Computed properties of CaLa2Au6 (P6/mmm)

CaLa2Au6 was built from CaLa2Ag6 (P6/mmm) by replacing Ag by Au.

The geometry is from r2SCAN (our DFT code, 500 eV cutoff) under symmetry constraints. Values from the hybrid HSE06 (our DFT code), PBEsol (our DFT code) and the machine-learned potential PET-OMat-S follow a separate relaxation.

Computing times, on virtual CPUs of a shared AMD EPYC server
Method | k-points | One run
r2SCAN (our DFT code) | 5×5×9 | 48 s on 1 CPU
r2SCAN (VASP) | 5×5×9 | not given
PBEsol (our DFT code) | 5×5×9 | 31 s on 1 CPU
MS-B86bl (VASP) | 5×5×9 | not given
r2SCAN+D4+SOC (our DFT code) | 5×5×9 | 53 s on 2 CPUs
HSE06 (our DFT code) | 5×5×9 | 32 s on 8 CPUs
PET-OMat-S | n/a | under 1 s on 1 CPU
One run is the wall time to compute the 9-atom cell from scratch, at fixed geometry with those k-points, plus any analysis of its bands, orbitals and charges, which differs between methods.

HSE06 tends to make a metal's bands too wide and its moments too large, so a GGA is often nearer to measurement. The density of states is a broadened average over interpolated bands, and can be 20% or more from the value at the Fermi level itself.

The crystal is hexagonal, P6/mmm (No. 191), with a = 8.204 Å, c = 3.689 Å. Its sites are Ca 1a (0, 0, 0); Au 6k (0, 0.3317, 1/2); La 2c (1/3, 2/3, 0).

At 0 K, PBEsol finds no imaginary vibration at the zone centre, though PET-OMat-S finds a vibration that is very soft or unstable.

Property | r2SCAN | HSE06 | PBEsol | PET-OMat-S
Formation energy (eV/atom) | −0.832 | −0.760 | −0.728 | −0.791
Volume per atom (Å³) | 23.89 | 24.14 | 22.82 | 24.29
Bulk modulus (GPa) | n/a | n/a | 76 | 63
Density of states within 0.4 eV of E_F (states/eV per atom) | 0.59 | 0.52 | 0.63 | n/a
Shear modulus (GPa) | n/a | n/a | 14 | 10
Debye temperature from elasticity (K) | n/a | n/a | 128 | 109

It has no band gap in r2SCAN. It has none in HSE06 either.